Relaxed structures: CdZnSe2

Hydrostatic pressure was applied to CdZnSe2. The atoms and the lattice relaxed at each pressure.

CdZnSe2 (P-4m2), relaxed in PBEsol+D3 (GPAW):
{"group": "P-4m2", "cell": {"a": 4.077, "c": 5.843}, "sites": [["Cd", "1a", 0, 0, 0], ["Se", "2g", 0, 0.5, 0.2729], ["Zn", "1c", 0.5, 0.5, 0.5]]}

CdZnSe2 (P-4m2), at 2 GPa, relaxed in PBEsol (VASP):
{"group": "P-4m2", "cell": {"a": 4.079, "c": 5.864}, "sites": [["Cd", "1a", 0, 0, 0], ["Se", "2g", 0, 0.5, 0.2739], ["Zn", "1c", 0.5, 0.5, 0.5]]}

CdZnSe2 (P-4m2), at 2 GPa, relaxed in PBEsol+D3 (GPAW):
{"group": "P-4m2", "cell": {"a": 4.036, "c": 5.793}, "sites": [["Cd", "1a", 0, 0, 0], ["Se", "2g", 0, 0.5, 0.2732], ["Zn", "1c", 0.5, 0.5, 0.5]]}

CdZnSe2 (P-4m2), at 4 GPa, relaxed in PBEsol (VASP):
{"group": "P-4m2", "cell": {"a": 4.039, "c": 5.817}, "sites": [["Cd", "1a", 0, 0, 0], ["Se", "2g", 0, 0.5, 0.2742], ["Zn", "1c", 0.5, 0.5, 0.5]]}

CdZnSe2 (P-4m2), at 4 GPa, relaxed in PBEsol+D3 (GPAW):
{"group": "P-4m2", "cell": {"a": 4.0, "c": 5.75}, "sites": [["Cd", "1a", 0, 0, 0], ["Se", "2g", 0, 0.5, 0.2734], ["Zn", "1c", 0.5, 0.5, 0.5]]}

CdZnSe2 (P-4m2), at 6 GPa, relaxed in PBEsol (VASP):
{"group": "P-4m2", "cell": {"a": 4.002, "c": 5.778}, "sites": [["Cd", "1a", 0, 0, 0], ["Se", "2g", 0, 0.5, 0.2744], ["Zn", "1c", 0.5, 0.5, 0.5]]}

CdZnSe2 (P-4m2), at 6 GPa, relaxed in PBEsol+D3 (GPAW):
{"group": "P-4m2", "cell": {"a": 3.966, "c": 5.714}, "sites": [["Cd", "1a", 0, 0, 0], ["Se", "2g", 0, 0.5, 0.2736], ["Zn", "1c", 0.5, 0.5, 0.5]]}
